Relaxed structures: Be2YTaSi2

One point defect at a time was put into Be2YTaSi2: Ta vacancy; Be interstitial. The perfect cell has 24 atoms. Its lattice was held, and the atoms relaxed.

A neutral Ta vacancy in Be2YTaSi2 (P-3m1), 24-atom cell, relaxed in PBEsol (VASP):
{"group": "P-3m1", "cell": {"a": 7.417, "c": 7.305}, "sites": [["Be", "2d", "1/3", "2/3", 0.7765], ["Be", "6i", 0.1668, 0.3337, 0.2018], ["Si", "2d", "1/3", "2/3", 0.2316], ["Si", "6i", 0.1666, 0.3332, 0.7778], ["Ta", "3e", 0, 0.5, 0], ["Y", "1b", 0, 0, 0.5], ["Y", "3f", 0, 0.5, 0.5]]}

A neutral Be interstitial in Be2YTaSi2 (P-3m1), 24-atom cell, relaxed in PBEsol (VASP):
25
Lattice="0 0 7.3052 7.4171 0 0 3.7085 6.4234 0" pbc="T T T"
Ta 3.57 0.08 0.045
Ta 5.148 3.451 0.048
Be 7.119 2.313 0.145
Ta 2.054 3.124 0.052
Ta 3.884 6.295 0.052
Si 5.632 1.134 1.55
Si 7.397 4.191 1.55
Be 9.228 5.378 1.524
Be 3.735 2.157 1.717
Be 5.562 5.322 1.717
Si 1.937 1.023 1.844
Si 3.636 4.324 1.869
Be 7.544 2.068 2.018
Y 5.582 3.201 3.682
Y 9.28 3.254 3.706
Y 7.497 6.377 3.689
Y 11.094 6.395 3.706
Si 7.521 2.081 5.434
Si 3.753 2.135 5.575
Be 3.661 4.31 5.618
Si 5.59 5.317 5.575
Be 1.933 1.025 5.684
Si 9.234 5.374 5.771
Be 5.65 1.148 6.026
Be 7.394 4.168 6.026
